Relaxed structures: Zr3NiO

In Zr3NiO, one Ni atom in 6 was replaced by Si or Ge. All runs used one cell of 30 atoms, in which the atoms and the lattice relaxed.

Zr3NiO (Cmcm), relaxed in N12 (VASP):
{"group": "Cmcm", "cell": {"a": 3.315, "b": 10.843, "c": 8.726}, "sites": [["Ni", "4c", 0, 0.2427, 0.75], ["O", "4a", 0, 0, 0], ["Zr", "4c", 0, 0.067, 0.25], ["Zr", "8f", 0, 0.3668, 0.0583]]}

Zr3NiO (Cmcm), relaxed in r2SCAN+rVV10 (our DFT code):
{"group": "Cmcm", "cell": {"a": 3.327, "b": 10.904, "c": 8.765}, "sites": [["Ni", "4c", 0, 0.2447, 0.75], ["O", "4a", 0, 0, 0], ["Zr", "4c", 0, 0.0655, 0.25], ["Zr", "8f", 0, 0.3647, 0.0594]]}

Zr3NiO (Cmcm), relaxed in HSE06 (our DFT code):
{"group": "Cmcm", "cell": {"a": 3.319, "b": 10.907, "c": 8.782}, "sites": [["Ni", "4c", 0, 0.2424, 0.75], ["O", "4a", 0, 0, 0], ["Zr", "4c", 0, 0.0664, 0.25], ["Zr", "8f", 0, 0.3665, 0.0596]]}

Si substituting for Ni in Zr3NiO (Cmcm), 1 in 6, relaxed in r2SCAN (our DFT code):
{"group": "Amm2", "cell": {"a": 8.706, "b": 10.142, "c": 10.97}, "sites": [["Ni", "2b", 0.5, 0, 0.5797], ["Ni", "4d", 0, 0.1506, 0.5862], ["Ni", "4e", 0.5, 0.1661, 0.0795], ["O", "4c", 0.2482, 0, 0.3325], ["O", "8f", 0.2504, 0.1667, 0.8344], ["Si", "2a", 0, 0, 0.0823], ["Zr", "2a", 0, 0, 0.3924], ["Zr", "2b", 0.5, 0, 0.2638], ["Zr", "4c", 0.1911, 0, 0.701], ["Zr", "4c", 0.3013, 0, 0.9713], ["Zr", "4d", 0, 0.1717, 0.899], ["Zr", "4e", 0.5, 0.1661, 0.7694], ["Zr", "8f", 0.1902, 0.1737, 0.1978], ["Zr", "8f", 0.3107, 0.1656, 0.4688]]}

Si substituting for Ni in Zr3NiO (Cmcm), 1 in 6, relaxed in PBEsol (our DFT code):
{"group": "Amm2", "cell": {"a": 8.651, "b": 10.061, "c": 10.829}, "sites": [["Ni", "2b", 0.5, 0, 0.5798], ["Ni", "4d", 0, 0.154, 0.5873], ["Ni", "4e", 0.5, 0.1652, 0.079], ["O", "4c", 0.2487, 0, 0.3325], ["O", "8f", 0.2506, 0.1666, 0.8344], ["Si", "2a", 0, 0, 0.0818], ["Zr", "2a", 0, 0, 0.3936], ["Zr", "2b", 0.5, 0, 0.2651], ["Zr", "4c", 0.1919, 0, 0.7004], ["Zr", "4c", 0.3004, 0, 0.9706], ["Zr", "4d", 0, 0.1717, 0.8968], ["Zr", "4e", 0.5, 0.1661, 0.7696], ["Zr", "8f", 0.1913, 0.1727, 0.1988], ["Zr", "8f", 0.31, 0.1653, 0.4685]]}

Si substituting for Ni in Zr3NiO (Cmcm), 1 in 6, relaxed in N12 (VASP):
{"group": "Amm2", "cell": {"a": 8.659, "b": 10.054, "c": 10.87}, "sites": [["Ni", "2b", 0.5, 0, 0.5778], ["Ni", "4d", 0, 0.1564, 0.5888], ["Ni", "4e", 0.5, 0.165, 0.0765], ["O", "4c", 0.2484, 0, 0.3329], ["O", "8f", 0.2502, 0.1664, 0.8344], ["Si", "2a", 0, 0, 0.0836], ["Zr", "2a", 0, 0, 0.3965], ["Zr", "2b", 0.5, 0, 0.2632], ["Zr", "4c", 0.1914, 0, 0.7013], ["Zr", "4c", 0.3001, 0, 0.9693], ["Zr", "4d", 0, 0.1708, 0.8984], ["Zr", "4e", 0.5, 0.1657, 0.7676], ["Zr", "8f", 0.1918, 0.1718, 0.201], ["Zr", "8f", 0.3099, 0.1652, 0.467]]}

Si substituting for Ni in Zr3NiO (Cmcm), 1 in 6, relaxed in r2SCAN+rVV10 (our DFT code):
{"group": "Amm2", "cell": {"a": 8.685, "b": 10.115, "c": 10.935}, "sites": [["Ni", "2b", 0.5, 0, 0.5797], ["Ni", "4d", 0, 0.151, 0.5862], ["Ni", "4e", 0.5, 0.1661, 0.0794], ["O", "4c", 0.2483, 0, 0.3325], ["O", "8f", 0.2504, 0.1666, 0.8344], ["Si", "2a", 0, 0, 0.0823], ["Zr", "2a", 0, 0, 0.3926], ["Zr", "2b", 0.5, 0, 0.264], ["Zr", "4c", 0.1912, 0, 0.7009], ["Zr", "4c", 0.3014, 0, 0.9713], ["Zr", "4d", 0, 0.1718, 0.8987], ["Zr", "4e", 0.5, 0.1661, 0.7694], ["Zr", "8f", 0.1904, 0.1736, 0.1978], ["Zr", "8f", 0.3106, 0.1655, 0.4689]]}

Si substituting for Ni in Zr3NiO (Cmcm), 1 in 6, relaxed in HSE06 (our DFT code):
{"group": "Amm2", "cell": {"a": 8.699, "b": 10.091, "c": 10.942}, "sites": [["Ni", "2b", 0.5, 0, 0.5772], ["Ni", "4d", 0, 0.1512, 0.5875], ["Ni", "4e", 0.5, 0.1666, 0.0772], ["O", "4c", 0.2476, 0, 0.333], ["O", "8f", 0.2503, 0.1665, 0.8344], ["Si", "2a", 0, 0, 0.0844], ["Zr", "2a", 0, 0, 0.3929], ["Zr", "2b", 0.5, 0, 0.2617], ["Zr", "4c", 0.1894, 0, 0.7023], ["Zr", "4c", 0.3005, 0, 0.9702], ["Zr", "4d", 0, 0.1708, 0.8993], ["Zr", "4e", 0.5, 0.1656, 0.769], ["Zr", "8f", 0.1906, 0.1737, 0.1998], ["Zr", "8f", 0.3112, 0.1656, 0.4675]]}

Ge substituting for Ni in Zr3NiO (Cmcm), 1 in 6, relaxed in r2SCAN (our DFT code):
{"group": "Amm2", "cell": {"a": 8.721, "b": 10.158, "c": 10.974}, "sites": [["Ge", "2a", 0, 0, 0.0835], ["Ni", "2b", 0.5, 0, 0.5792], ["Ni", "4d", 0, 0.1511, 0.5864], ["Ni", "4e", 0.5, 0.1663, 0.0786], ["O", "4c", 0.2479, 0, 0.3324], ["O", "8f", 0.2502, 0.1664, 0.8346], ["Zr", "2a", 0, 0, 0.3927], ["Zr", "2b", 0.5, 0, 0.2635], ["Zr", "4c", 0.191, 0, 0.701], ["Zr", "4c", 0.3035, 0, 0.9704], ["Zr", "4d", 0, 0.1729, 0.8979], ["Zr", "4e", 0.5, 0.1653, 0.7693], ["Zr", "8f", 0.1923, 0.1752, 0.1988], ["Zr", "8f", 0.3104, 0.1655, 0.4688]]}

Ge substituting for Ni in Zr3NiO (Cmcm), 1 in 6, relaxed in PBEsol (our DFT code):
{"group": "Amm2", "cell": {"a": 8.664, "b": 10.075, "c": 10.835}, "sites": [["Ge", "2a", 0, 0, 0.0827], ["Ni", "2b", 0.5, 0, 0.5794], ["Ni", "4d", 0, 0.1548, 0.5876], ["Ni", "4e", 0.5, 0.1656, 0.0785], ["O", "4c", 0.2485, 0, 0.3325], ["O", "8f", 0.2506, 0.1663, 0.8345], ["Zr", "2a", 0, 0, 0.3943], ["Zr", "2b", 0.5, 0, 0.2648], ["Zr", "4c", 0.1917, 0, 0.7003], ["Zr", "4c", 0.3023, 0, 0.9698], ["Zr", "4d", 0, 0.1726, 0.8955], ["Zr", "4e", 0.5, 0.1654, 0.7696], ["Zr", "8f", 0.1932, 0.1739, 0.1997], ["Zr", "8f", 0.3099, 0.1652, 0.4685]]}

Ge substituting for Ni in Zr3NiO (Cmcm), 1 in 6, relaxed in N12 (VASP):
{"group": "Amm2", "cell": {"a": 8.67, "b": 10.06, "c": 10.883}, "sites": [["Ge", "2a", 0, 0, 0.084], ["Ni", "2b", 0.5, 0, 0.5774], ["Ni", "4d", 0, 0.1583, 0.5891], ["Ni", "4e", 0.5, 0.165, 0.076], ["O", "4c", 0.2482, 0, 0.3331], ["O", "8f", 0.2503, 0.1662, 0.8344], ["Zr", "2a", 0, 0, 0.3977], ["Zr", "2b", 0.5, 0, 0.2631], ["Zr", "4c", 0.1912, 0, 0.701], ["Zr", "4c", 0.301, 0, 0.9686], ["Zr", "4d", 0, 0.1713, 0.897], ["Zr", "4e", 0.5, 0.1653, 0.7676], ["Zr", "8f", 0.1935, 0.1724, 0.2018], ["Zr", "8f", 0.3099, 0.1652, 0.4671]]}

Ge substituting for Ni in Zr3NiO (Cmcm), 1 in 6, relaxed in r2SCAN+rVV10 (our DFT code):
{"group": "Amm2", "cell": {"a": 8.699, "b": 10.13, "c": 10.939}, "sites": [["Ge", "2a", 0, 0, 0.0835], ["Ni", "2b", 0.5, 0, 0.5792], ["Ni", "4d", 0, 0.1515, 0.5864], ["Ni", "4e", 0.5, 0.1663, 0.0786], ["O", "4c", 0.2481, 0, 0.3324], ["O", "8f", 0.2503, 0.1664, 0.8346], ["Zr", "2a", 0, 0, 0.3928], ["Zr", "2b", 0.5, 0, 0.2637], ["Zr", "4c", 0.1912, 0, 0.7008], ["Zr", "4c", 0.3036, 0, 0.9706], ["Zr", "4d", 0, 0.1729, 0.8976], ["Zr", "4e", 0.5, 0.1653, 0.7694], ["Zr", "8f", 0.1924, 0.1751, 0.1988], ["Zr", "8f", 0.3103, 0.1654, 0.4689]]}

Ge substituting for Ni in Zr3NiO (Cmcm), 1 in 6, relaxed in HSE06 (our DFT code):
{"group": "Amm2", "cell": {"a": 8.717, "b": 10.099, "c": 10.948}, "sites": [["Ge", "2a", 0, 0, 0.0852], ["Ni", "2b", 0.5, 0, 0.5767], ["Ni", "4d", 0, 0.153, 0.5879], ["Ni", "4e", 0.5, 0.1666, 0.076], ["O", "4c", 0.2474, 0, 0.333], ["O", "8f", 0.2501, 0.1662, 0.8346], ["Zr", "2a", 0, 0, 0.3938], ["Zr", "2b", 0.5, 0, 0.2617], ["Zr", "4c", 0.1894, 0, 0.7021], ["Zr", "4c", 0.3024, 0, 0.9691], ["Zr", "4d", 0, 0.172, 0.8978], ["Zr", "4e", 0.5, 0.1647, 0.7688], ["Zr", "8f", 0.193, 0.1748, 0.2011], ["Zr", "8f", 0.311, 0.1655, 0.4676]]}
